Triclinic Cd3P2O8 from first principles

This crystal was modelled from Cu3P2O8 (P-1) by replacing Cu by Cd.

The geometry is from r2SCAN (our DFT code, 500 eV cutoff) under symmetry constraints. Values from the hybrid HSE06 (our DFT code) and PBEsol (our DFT code) follow a separate relaxation.

Computing times, on virtual CPUs of a shared AMD EPYC server
Method | k-points | One run
r2SCAN (our DFT code) | 7×6×5 | 2.5 min on 1 CPU
PBEsol (our DFT code) | 7×6×5 | 1.7 min on 1 CPU
SCAN+rVV10 (VASP) | 7×6×5 | not given
r2SCAN (our DFT code, second run) | 7×6×5 | 84 s on 1 CPU
HSE06 (our DFT code) | 4×3×3 | 88 s on 1 CPU
One run is the wall time to compute the 13-atom cell from scratch, at fixed geometry with those k-points, plus any analysis of its bands, orbitals and charges, which differs between methods. Semilocal runs correct the energies, forces and stresses of HSE06 (our DFT code) for a coarse k-mesh, and a single run's time leaves them out.

The formation energy's elemental references include orthorhombic P. The HSE06 k-mesh is coarse, which can put its gap about 0.05 eV off.

Band gap (eV): r2SCAN gives 3.01, HSE06 gives 4.06, PBEsol gives 2.36
Formation energy (eV/atom): r2SCAN gives −2.027, HSE06 gives −1.924, PBEsol gives −1.860
Volume per atom (Å³): r2SCAN gives 13.20, HSE06 gives 13.56, PBEsol gives 13.22
Bulk modulus (GPa): r2SCAN gives 69, HSE06 gives 62, PBEsol gives 69
Harmonic-mean electron mass (m_e): r2SCAN gives 0.400, PBEsol gives 0.386

In r2SCAN the gap is indirect; the valence edge is mainly O p; the conduction edge is mainly Cd s and O s.

At 0 K, PBEsol finds no imaginary vibration at the zone centre, though the machine-learned potential MACE-MPA-0 finds it unstable, with imaginary vibration at the zone centre (down to 26i cm⁻¹).

The crystal is triclinic (P-1). Its primitive cell in fractional coordinates:
a, b, c = 5.249, 5.335, 6.876 Å; α, β, γ = 79.21°, 86.39°, 65.17°
O 0.1551 0.6831 0.7196
O 0.8449 0.3169 0.2804
O 0.2559 0.2459 0.9812
O 0.7441 0.7541 0.0188
O 0.3472 0.6502 0.1892
O 0.6528 0.3498 0.8108
O 0.3574 0.1915 0.6323
O 0.6426 0.8085 0.3677
P 0.3519 0.3722 0.7863
P 0.6481 0.6278 0.2137
Cd 0 0 0
Cd 0.2966 0.2545 0.3079
Cd 0.7034 0.7455 0.6921